Relaxed structures: Ar

The crystal structure of Ar at 2 GPa was changed from bcc to fcc or C2/m. The composition was held, and the atoms and the lattice relaxed at 2 GPa within each structure's symmetry.

Ar (Im-3m), at 2 GPa, relaxed in PBEsol+D3 (GPAW):
{"group": "Im-3m", "cell": {"a": 3.823}, "sites": [["Ar", "2a", 0, 0, 0]]}

Ar (Fm-3m), at 2 GPa, relaxed in rVV10 (our DFT code):
{"group": "Fm-3m", "cell": {"a": 4.829}, "sites": [["Ar", "4a", 0, 0, 0]]}

Ar (Fm-3m), at 2 GPa, relaxed in PBEsol+D3 (GPAW):
{"group": "Fm-3m", "cell": {"a": 4.791}, "sites": [["Ar", "4a", 0, 0, 0]]}

Ar (R-3m), at 2 GPa, relaxed in HSE06+D3 (VASP):
{"group": "R-3m", "cell": {"a": 3.52, "c": 25.882}, "sites": [["Ar", "3a", 0, 0, 0], ["Ar", "6c", 0, 0, 0.2222]]}

Ar (R-3m), at 2 GPa, relaxed in rVV10 (our DFT code):
{"group": "R-3m", "cell": {"a": 3.415, "c": 25.092}, "sites": [["Ar", "3a", 0, 0, 0], ["Ar", "6c", 0, 0, 0.2222]]}

Ar (R-3m), at 2 GPa, relaxed in r2SCAN+D3(BJ) (our DFT code):
{"group": "R-3m", "cell": {"a": 3.44, "c": 25.28}, "sites": [["Ar", "3a", 0, 0, 0], ["Ar", "6c", 0, 0, 0.2222]]}
